Relaxed structures: Ti6BSn2

In Ti6BSn2, every Ti atom was replaced by Zr or Hf. Each began in the structure of Ti6BSn2, and the atoms and the lattice relaxed within its symmetry.

Hf6BSn2 (P-62m), held on the lattice of Ti6BSn2, relaxed in PBE (VASP):
{"group": "P-62m", "cell": {"a": 7.162, "c": 3.444}, "sites": [["B", "1b", 0, 0, 0.5], ["Hf", "3f", 0, 0.7663, 0], ["Hf", "3g", 0, 0.3896, 0.5], ["Sn", "2c", "1/3", "2/3", 0]]}
